Relaxed structures: Sr5CaAg4Zn2

In Sr5CaAg4Zn2, every Zn atom was replaced by Li, In or Hg. Each began in the structure of Sr5CaAg4Zn2, and the atoms and the lattice relaxed within its symmetry.

Sr5CaAg4Zn2 (C2/m), relaxed in HSE03 (our DFT code):
{"group": "C2/m", "cell": {"a": 11.03, "b": 7.852, "c": 8.82, "beta": 108.6}, "sites": [["Ag", "8j", 0.0805, 0.2588, 0.3222], ["Ca", "2b", 0, 0.5, 0], ["Sr", "2a", 0, 0, 0], ["Sr", "4i", 0.1662, 0, 0.6671], ["Sr", "4i", 0.1677, 0.5, 0.6686], ["Zn", "4e", 0.25, 0.25, 0]]}

Sr5CaAg4Zn2 (C2/m), relaxed in LDA (SIESTA):
{"group": "C2/m", "cell": {"a": 10.484, "b": 7.473, "c": 8.344, "beta": 108.37}, "sites": [["Ag", "8j", 0.0812, 0.259, 0.3242], ["Ca", "2b", 0, 0.5, 0], ["Sr", "2a", 0, 0, 0], ["Sr", "4i", 0.1647, 0, 0.6661], ["Sr", "4i", 0.1686, 0.5, 0.6679], ["Zn", "4e", 0.25, 0.25, 0]]}

Sr5CaAg4Li2 (C2/m), relaxed in PBEsol (our DFT code):
{"group": "C2/m", "cell": {"a": 10.965, "b": 7.79, "c": 8.66, "beta": 108.07}, "sites": [["Ag", "8j", 0.0777, 0.2594, 0.3093], ["Ca", "2b", 0, 0.5, 0], ["Li", "4e", 0.25, 0.25, 0], ["Sr", "2a", 0, 0, 0], ["Sr", "4i", 0.1615, 0, 0.6497], ["Sr", "4i", 0.1631, 0.5, 0.6509]]}

Sr5CaAg4Li2 (C2/m), relaxed in HSE06 (our DFT code):
{"group": "C2/m", "cell": {"a": 11.282, "b": 8.038, "c": 8.936, "beta": 107.41}, "sites": [["Ag", "8j", 0.0788, 0.2582, 0.3087], ["Ca", "2b", 0, 0.5, 0], ["Li", "4e", 0.25, 0.25, 0], ["Sr", "2a", 0, 0, 0], ["Sr", "4i", 0.1624, 0.5, 0.6542], ["Sr", "4i", 0.1625, 0, 0.6521]]}

Sr5CaAg4Li2 (C2/m), relaxed in LDA (SIESTA):
{"group": "C2/m", "cell": {"a": 10.726, "b": 7.622, "c": 8.444, "beta": 108.17}, "sites": [["Ag", "8j", 0.0785, 0.2583, 0.3132], ["Ca", "2b", 0, 0.5, 0], ["Li", "4e", 0.25, 0.25, 0], ["Sr", "2a", 0, 0, 0], ["Sr", "4i", 0.1614, 0, 0.6503], ["Sr", "4i", 0.1639, 0.5, 0.6519]]}

Sr5CaAg4In2 (C2/m), relaxed in PBEsol (our DFT code):
{"group": "C2/m", "cell": {"a": 10.959, "b": 7.624, "c": 8.695, "beta": 108.34}, "sites": [["Ag", "8j", 0.0777, 0.2649, 0.3106], ["Ca", "2b", 0, 0.5, 0], ["In", "4e", 0.25, 0.25, 0], ["Sr", "2a", 0, 0, 0], ["Sr", "4i", 0.1615, 0, 0.6567], ["Sr", "4i", 0.1668, 0.5, 0.657]]}

Sr5CaAg4In2 (C2/m), relaxed in HSE06 (our DFT code):
{"group": "C2/m", "cell": {"a": 11.242, "b": 7.813, "c": 8.936, "beta": 108.32}, "sites": [["Ag", "8j", 0.0785, 0.2623, 0.3129], ["Ca", "2b", 0, 0.5, 0], ["In", "4e", 0.25, 0.25, 0], ["Sr", "2a", 0, 0, 0], ["Sr", "4i", 0.1636, 0, 0.661], ["Sr", "4i", 0.1668, 0.5, 0.6615]]}

Sr5CaAg4In2 (C2/m), relaxed in LDA (SIESTA):
{"group": "C2/m", "cell": {"a": 10.746, "b": 7.495, "c": 8.523, "beta": 108.37}, "sites": [["Ag", "8j", 0.0777, 0.2628, 0.3109], ["Ca", "2b", 0, 0.5, 0], ["In", "4e", 0.25, 0.25, 0], ["Sr", "2a", 0, 0, 0], ["Sr", "4i", 0.1611, 0, 0.6549], ["Sr", "4i", 0.1666, 0.5, 0.6559]]}

Sr5CaAg4Hg2 (C2/m), relaxed in PBEsol (our DFT code):
{"group": "C2/m", "cell": {"a": 10.817, "b": 7.64, "c": 8.628, "beta": 108.54}, "sites": [["Ag", "8j", 0.0806, 0.2631, 0.3225], ["Ca", "2b", 0, 0.5, 0], ["Hg", "4e", 0.25, 0.25, 0], ["Sr", "2a", 0, 0, 0], ["Sr", "4i", 0.1638, 0, 0.6633], ["Sr", "4i", 0.1684, 0.5, 0.6648]]}

Sr5CaAg4Hg2 (C2/m), relaxed in HSE03 (our DFT code):
{"group": "C2/m", "cell": {"a": 11.101, "b": 7.891, "c": 8.878, "beta": 108.64}, "sites": [["Ag", "8j", 0.0813, 0.2586, 0.3249], ["Ca", "2b", 0, 0.5, 0], ["Hg", "4e", 0.25, 0.25, 0], ["Sr", "2a", 0, 0, 0], ["Sr", "4i", 0.1661, 0, 0.6655], ["Sr", "4i", 0.1671, 0.5, 0.667]]}

Sr5CaAg4Hg2 (C2/m), relaxed in HSE06 (our DFT code):
{"group": "C2/m", "cell": {"a": 11.095, "b": 7.885, "c": 8.883, "beta": 108.65}, "sites": [["Ag", "8j", 0.0814, 0.2585, 0.3248], ["Ca", "2b", 0, 0.5, 0], ["Hg", "4e", 0.25, 0.25, 0], ["Sr", "2a", 0, 0, 0], ["Sr", "4i", 0.1661, 0, 0.6657], ["Sr", "4i", 0.1671, 0.5, 0.6672]]}

Sr5CaAg4Hg2 (C2/m), relaxed in LDA (SIESTA):
{"group": "C2/m", "cell": {"a": 10.52, "b": 7.486, "c": 8.404, "beta": 108.35}, "sites": [["Ag", "8j", 0.081, 0.2586, 0.3227], ["Ca", "2b", 0, 0.5, 0], ["Hg", "4e", 0.25, 0.25, 0], ["Sr", "2a", 0, 0, 0], ["Sr", "4i", 0.164, 0, 0.6628], ["Sr", "4i", 0.1675, 0.5, 0.6641]]}

Sr5CaAg4Hg2 (C2/m), held on the lattice of Sr5CaAg4Zn2, relaxed in r2SCAN (our DFT code):
{"group": "C2/m", "cell": {"a": 10.881, "b": 7.683, "c": 8.695, "beta": 108.43}, "sites": [["Ag", "8j", 0.081, 0.2612, 0.3232], ["Ca", "2b", 0, 0.5, 0], ["Hg", "4e", 0.25, 0.25, 0], ["Sr", "2a", 0, 0, 0], ["Sr", "4i", 0.1647, 0, 0.6642], ["Sr", "4i", 0.1678, 0.5, 0.6658]]}

Sr5CaAg4Hg2 (C2/m), held on the lattice of Sr5CaAg4Zn2, relaxed in PBEsol (our DFT code):
{"group": "C2/m", "cell": {"a": 10.729, "b": 7.582, "c": 8.556, "beta": 108.48}, "sites": [["Ag", "8j", 0.0807, 0.2629, 0.3223], ["Ca", "2b", 0, 0.5, 0], ["Hg", "4e", 0.25, 0.25, 0], ["Sr", "2a", 0, 0, 0], ["Sr", "4i", 0.1635, 0, 0.6629], ["Sr", "4i", 0.1685, 0.5, 0.6645]]}

Sr5CaAg4Hg2 (C2/m), held on the lattice of Sr5CaAg4Zn2, relaxed in HSE06 (our DFT code):
{"group": "C2/m", "cell": {"a": 11.026, "b": 7.847, "c": 8.826, "beta": 108.61}, "sites": [["Ag", "8j", 0.0813, 0.2586, 0.3246], ["Ca", "2b", 0, 0.5, 0], ["Hg", "4e", 0.25, 0.25, 0], ["Sr", "2a", 0, 0, 0], ["Sr", "4i", 0.1659, 0, 0.6655], ["Sr", "4i", 0.1672, 0.5, 0.667]]}

Sr5CaAg4Hg2 (C2/m), held on the lattice of Sr5CaAg4Zn2, relaxed in LDA (SIESTA):
{"group": "C2/m", "cell": {"a": 10.483, "b": 7.473, "c": 8.344, "beta": 108.38}, "sites": [["Ag", "8j", 0.0811, 0.2585, 0.3232], ["Ca", "2b", 0, 0.5, 0], ["Hg", "4e", 0.25, 0.25, 0], ["Sr", "2a", 0, 0, 0], ["Sr", "4i", 0.1639, 0, 0.6626], ["Sr", "4i", 0.1676, 0.5, 0.6641]]}
